Relaxed structures: SnSi5C6

In SnSi5C6, one C atom in 18 (site 1 of 6) was replaced by B, N or P. All runs used one cell of 36 atoms, in which the atoms and the lattice relaxed.

B substituting for C (site 1 of 6) in SnSi5C6 (P3m1), 1 in 18, spin-polarized, relaxed in PBE (VASP):
{"group": "P31m", "cell": {"a": 5.512, "c": 15.796}, "sites": [["B", "1a", 0, 0, 0.1279], ["C", "1a", 0, 0, 0.6068], ["C", "2b", "1/3", "2/3", 0.1281], ["C", "2b", "1/3", "2/3", 0.6068], ["C", "3c", 0, 0.3364, 0.9647], ["C", "3c", 0, 0.3365, 0.2908], ["C", "3c", 0, 0.6673, 0.8072], ["C", "3c", 0, 0.6675, 0.45], ["Si", "1a", 0, 0, 0.0043], ["Si", "1a", 0, 0, 0.4886], ["Si", "2b", "1/3", "2/3", 0.0066], ["Si", "2b", "1/3", "2/3", 0.4883], ["Si", "3c", 0, 0.3346, 0.8457], ["Si", "3c", 0, 0.3389, 0.1694], ["Si", "3c", 0, 0.6676, 0.3289], ["Sn", "3c", 0, 0.6669, 0.668]]}

N substituting for C (site 1 of 6) in SnSi5C6 (P3m1), 1 in 18, relaxed in PBE (VASP):
{"group": "P31m", "cell": {"a": 5.498, "c": 15.617}, "sites": [["C", "1a", 0, 0, 0.6067], ["C", "2b", "1/3", "2/3", 0.1279], ["C", "2b", "1/3", "2/3", 0.6069], ["C", "3c", 0, 0.331, 0.2878], ["C", "3c", 0, 0.3321, 0.969], ["C", "3c", 0, 0.6661, 0.4485], ["C", "3c", 0, 0.6662, 0.8096], ["N", "1a", 0, 0, 0.1277], ["Si", "1a", 0, 0, 0.0054], ["Si", "1a", 0, 0, 0.4882], ["Si", "2b", "1/3", "2/3", 0.0062], ["Si", "2b", "1/3", "2/3", 0.4885], ["Si", "3c", 0, 0.3323, 0.8463], ["Si", "3c", 0, 0.3381, 0.1684], ["Si", "3c", 0, 0.6665, 0.3279], ["Sn", "3c", 0, 0.6667, 0.6674]]}

P substituting for C (site 1 of 6) in SnSi5C6 (P3m1), 1 in 18, relaxed in PBE (VASP):
{"group": "P31m", "cell": {"a": 5.564, "c": 15.807}, "sites": [["C", "1a", 0, 0, 0.6076], ["C", "2b", "1/3", "2/3", 0.1282], ["C", "2b", "1/3", "2/3", 0.6073], ["C", "3c", 0, 0.3381, 0.9636], ["C", "3c", 0, 0.3383, 0.2928], ["C", "3c", 0, 0.6678, 0.8064], ["C", "3c", 0, 0.6681, 0.4511], ["P", "1a", 0, 0, 0.1292], ["Si", "1a", 0, 0, 0.4904], ["Si", "1a", 0, 0, 0.99], ["Si", "2b", "1/3", "2/3", 0.0044], ["Si", "2b", "1/3", "2/3", 0.4898], ["Si", "3c", 0, 0.3361, 0.8423], ["Si", "3c", 0, 0.3755, 0.1745], ["Si", "3c", 0, 0.6686, 0.3318], ["Sn", "3c", 0, 0.6667, 0.6657]]}
